Trigonal Sr2MgAg from first principles

Sr2MgAg was modelled from Sr2MgZn (R3m) by replacing Zn by Ag.

Method
r2SCAN: meta-GGA DFT (our DFT code), gave the structure
HSE06: hybrid DFT (our DFT code), relaxed for itself

Computing times, on virtual CPUs of a shared AMD EPYC server
Method | k-points | One run
r2SCAN (our DFT code) | 9×9×9 | 72 s on 1 CPU
r2SCAN+SOC (our DFT code) | 9×9×9 | 93 s on 2 CPUs
HSE06 (our DFT code) | 7×7×7 | 43 s on 6 CPUs
One run is the wall time to compute the 4-atom cell from scratch, at fixed geometry with those k-points, plus any analysis of its bands, orbitals and charges, which differs between methods.

The plasma energy is the unscreened one, from the bands' slopes on the Fermi surface, which was sampled on a fine grid of its own, and not on the k-mesh. It is not the plasmon's energy, which is shifted by transitions between bands. Among metals that have been measured, Drude fits to optical data mostly come within 10% of such values for simple and noble metals. They are up to about 40% lower for transition metals and their compounds, and lower still for strongly correlated ones. The mean over directions is a root mean square. The resistivity is only the part that phonons cause in a perfect, ordered crystal, by the Boltzmann equation with harmonic phonons and no thermal expansion. In tests, half of 74 compounds measured 1.1 to 2 times r2SCAN's value, or 1.2 to 2.1 times PBEsol's, in part from their defects. A quarter measured more, carbides often several times as much, and a few about a third less than was computed. The mean over directions is the inverse of the mean conductivity, and is near a polycrystal's value. HSE06 tends to make a metal's bands too wide and its moments too large, so a GGA is often nearer to measurement.

Structure
Trigonal, R3m (No. 160, hexagonal axes), with a = 4.738 Å, c = 23.998 Å
Mg 3a (0, 0, 0.4245)
Ag 3a (0, 0, 0.7587)
Sr 3a (0, 0, 0.9997), 3a (0, 0, 0.1833)

Stability
At 0 K, r2SCAN finds no imaginary vibration in a supercell of 256 atoms.

Properties
Method | Formation energy (eV/atom) | Volume per atom (Å³) | Resistivity from phonons at 300 K (mean over directions), in μΩ cm | Drude plasma energy (mean over directions), in eV
r2SCAN | −0.109 | 38.87 | 16.2 | 4.31
HSE06 | −0.110 | 39.63 | n/a | n/a

It has no band gap in r2SCAN. It has none in HSE06 either. LDA in the program VASP disagrees on the volume per atom, giving 35.22 Å³. Local-orbital PBEsol in the program SIESTA disagrees on the volume per atom, giving 36.00 Å³. Local-orbital PBEsol in the program CP2K has no result, as it failed a test of convergence.